Computed properties of VIrO4 (Cmmm)

VIrO4 was built from NbIrO4 (Cmmm; itself made from IrO2 by substitution) by replacing Nb by V.

LDA: plane-wave DFT (GPAW), gave the structure
MACE-MPA-0: machine-learned potential, relaxed for itself
PBE: plane-wave DFT (VASP), relaxed for itself

Computing times, on virtual CPUs of a shared server
Method | k-points | One run
LDA (GPAW) | 9×9×13 | 2.7 min on 4 CPUs
PBE (VASP) | 9×9×13 | not given
LAK (VASP) | 9×9×13 | not given
MACE-MPA-0 | n/a | under 1 s on 1 CPU
One run is the wall time to compute the 6-atom cell from scratch, at fixed geometry with those k-points, plus any analysis of its bands, orbitals and charges, which differs between methods.

The density of states is a broadened average over interpolated bands, and can be 20% or more from the value at the Fermi level itself.

The crystal is orthorhombic, Cmmm (No. 65), with a = 6.297 Å, b = 6.321 Å, c = 2.952 Å. Its sites are O 4g (0.298, 0, 0), 4j (0, 0.194, 1/2); V 2a (0, 0, 0); Ir 2c (0, 1/2, 1/2).

Formation energy (eV/atom): LDA gives −1.939, PBE gives −1.552
Volume per atom (Å³): LDA gives 9.79, MACE-MPA-0 gives 10.83, PBE gives 10.48
Bulk modulus (GPa): MACE-MPA-0 gives 214
Density of states at E_F (states/eV per atom): LDA gives 0.50, PBE gives 0.55

It has no band gap in LDA, and the states at the Fermi level are mainly V d and Ir d.

At 0 K, MACE-MPA-0 finds no imaginary vibration in a supercell of 48 atoms.